ScYAlInO6 (R3)

ScYAlInO6 was derived from ScGaAl2O6 (R3; itself made from Al2O3 by substitution) by replacing 50% of the Al by In in an ordered pattern, then replacing Ga by Y.

Method
PBE: plane-wave DFT (VASP), gave the structure
SevenNet-0: machine-learned potential, relaxed for itself

Computing times, on virtual CPUs of a shared server
Method | k-points | One run
PBE (VASP) | 7×7×7 | 3.9 min on 2 CPUs
SevenNet-0 | n/a | under 1 s on 1 CPU
One run is the wall time to compute the 10-atom cell from scratch, at fixed geometry with those k-points, plus any analysis of its bands, orbitals and charges, which differs between methods.

Properties
Property | Method and value
Band gap (eV) | PBE gives 3.73
Formation energy (eV/atom) | PBE gives −2.794, SevenNet-0 gives −2.818
Volume per atom (Å³) | PBE gives 13.17, SevenNet-0 gives 13.20
Bulk modulus (GPa) | SevenNet-0 gives 129
Harmonic-mean electron mass (m_e) | PBE gives 0.438

In PBE the gap is indirect; the valence edge is mainly O p.

Stability
At 0 K, SevenNet-0 finds no imaginary vibration in a supercell of 80 atoms.

Structure
The crystal is trigonal (R3). Its primitive cell in extended XYZ format, in Å:
10
Lattice="2.7181 1.5693 5.1467 -2.7181 1.5693 5.1467 0 -3.1386 5.1467" pbc="T T T"
O 0.668 1.54 6.227
O -0.768 1.37 9.235
O 1.57 -0.02 9.235
O -1.668 -0.191 6.227
O 0.999 -1.349 6.227
O -0.802 -1.35 9.235
In 0 0 7.681
Al 0 0 10.577
Sc 0 0 4.677
Y 0 0 0.159

Y has 6 O at 2.25 to 2.28 Å; Sc has 6 O at 2.05 to 2.28 Å; Al has 6 O at 1.91 to 2.07 Å.